YV8Fe4 (Fmmm)

The starting structure is that of YMn8Fe4 (I4/mmm), with Mn replaced by V.

Method
VASP relaxed the atoms and the lattice in PBE, with PBE PAW potentials (V_pv, Fe_pv, Y_sv), a 520 eV cutoff, Gaussian smearing of 0.1 eV and 6×6×2 k-points along the computed cell's own vectors. The spins are collinear and spin–orbit coupling is left out, so no moment has an orbital part. An atom's moment is the part within a sphere round it, so the atoms' moments needn't add up to the cell's. In a test, such moments on V to Ni lay typically 0.2 to 0.4 μB from measured ordered moments. In a test, a search of spin orders like the one below ended with antiparallel spins for three in four known antiferromagnets, and with parallel ones for seven in eight ferromagnets.

Computing times, on virtual CPUs of a shared Intel Xeon server
Method | k-points | Work | Runs | Total CPU time
PBE (VASP) | 6×6×2 | 1 cell of 26 atoms, relaxed | 9 | 16 h
A total includes any relaxation, mostly from another method's geometry, and further runs for band edges, spin states, other properties or references, whose cells and meshes can differ.

The relaxed crystal lies within 0.1 Å of the higher symmetry I4/mmm. In a test of crystals so near a higher symmetry, about one in twenty had stopped over 1 meV per atom short of its minimum. The PBE formation energy is against the pure elements, each relaxed by the same method, and has no fitted corrections. In a test on known compounds, such values lay typically 0.05 eV per atom from measured enthalpies, and over 0.18 in one case of ten. It doesn't show whether the crystal is stable against other compounds.

Results
Net spin moment of the 26-atom cell: PBE gives 0.00 μB
Formation energy: PBE gives −0.062 eV/atom
Volume: PBE gives 13.80 Å³ per atom

In PBE the state given has antiparallel spins that cancel, and no gap or one of under 0.1 eV. Its spins started with sizes of 3 μB on Fe. The cell was doubled to hold this order. The crystal was first relaxed from a start with parallel spins, and two other patterns of signs were then tried at that geometry. The lower lay 38 meV per atom of Fe below the first state, so it was relaxed in its turn and is the one given. The first had no atom with a moment of 0.1 μB or more, with a net moment of 0.00 μB for this cell. An order that wasn't tried may lie lower. The relaxation kept the symmetry of the atoms and their starting spins. Any distortions of under 0.02 Å were then averaged out. The crystal started in the space group I4/mmm and ended in Fmmm. That change may belong to this one state at 0 K, and need not be seen in a sample.

Structure
The crystal is orthorhombic (Fmmm). Its 26-atom cell in JSON:
{"lattice_angstrom": [[0.0, 0.0, -4.8814], [4.2788, -4.2788, -2.4407], [-8.5897, -8.5897, 0.0]], "species": ["V", "V", "V", "V", "V", "V", "V", "V", "V", "V", "V", "V", "V", "V", "V", "V", "Fe", "Fe", "Fe", "Fe", "Fe", "Fe", "Fe", "Fe", "Y", "Y"], "fractional": [[0.8212, 0.3575, 0.8211], [0.6788, 0.6425, 0.6789], [0.3212, 0.3575, 0.6789], [0.1788, 0.6425, 0.8211], [0.1138, 0.7725, 0.6137], [0.3862, 0.2275, 0.8863], [0.6138, 0.7725, 0.8863], [0.8862, 0.2275, 0.6137], [0.3212, 0.3575, 0.3211], [0.1788, 0.6425, 0.1789], [0.8212, 0.3575, 0.1789], [0.6788, 0.6425, 0.3211], [0.6138, 0.7725, 0.1137], [0.8862, 0.2275, 0.3863], [0.1138, 0.7725, 0.3863], [0.3862, 0.2275, 0.1137], [0.75, 0.0, 0.75], [0.25, 0.0, 0.75], [0.0, 0.5, 0.0], [0.5, 0.5, 0.0], [0.25, 0.0, 0.25], [0.75, 0.0, 0.25], [0.5, 0.5, 0.5], [0.0, 0.5, 0.5], [0.0, 0.0, 0.0], [0.5, 0.0, 0.5]]}

Spin moments in μB, in the same order of atoms:
PBE: −0.11 0.00 0.00 −0.11 −0.02 −0.25 −0.25 −0.02 0.11 0.00 0.00 0.11 0.02 0.25 0.25 0.02 0.91 0.91 0.94 0.94 −0.91 −0.91 −0.94 −0.94 −0.04 0.04